Relaxed structures: AgGaOS

The amount of Cl in AgGaOS was varied, by putting it in place of one S atom in cells of 32 and 16 atoms. In each cell the atoms and the lattice relaxed.

Cl substituting for S in AgGaOS (Pmm2), 12.5% Cl, relaxed in PBE+D3(BJ) (VASP):
{"group": "Fmm2", "cell": {"a": 13.202, "b": 14.516, "c": 11.685}, "sites": [["Ag", "8d", 0.1274, 0, 0.2979], ["Ag", "8d", 0.147, 0, 0.7859], ["Ag", "16e", 0.1278, 0.2447, 0.7952], ["Cl", "4a", 0, 0, 0.9756], ["Ga", "8c", 0, 0.1248, 0.5749], ["Ga", "8c", 0, 0.1359, 0.0923], ["Ga", "16e", 0.2496, 0.1259, 0.0793], ["O", "16e", 0.1238, 0.1238, 0.6597], ["O", "16e", 0.1259, 0.1255, 0.1661], ["S", "4a", 0, 0, 0.4569], ["S", "8b", 0.25, 0.25, 0.4612], ["S", "8c", 0, 0.248, 0.9588], ["S", "8d", 0.2438, 0, 0.9622]]}

Cl substituting for S in AgGaOS (Pmm2), 25% Cl, relaxed in PBE+D3(BJ) (VASP):
{"group": "Fmm2", "cell": {"a": 7.235, "b": 13.16, "c": 11.757}, "sites": [["Ag", "8c", 0, 0.1126, 0.209], ["Ag", "8c", 0, 0.1161, 0.7052], ["Cl", "4a", 0, 0, 0.0108], ["Ga", "8b", 0.25, 0.25, 0.4325], ["Ga", "8d", 0.2222, 0, 0.3988], ["O", "16e", 0.2458, 0.1317, 0.8392], ["S", "4a", 0, 0, 0.535], ["S", "8c", 0, 0.2443, 0.0531]]}
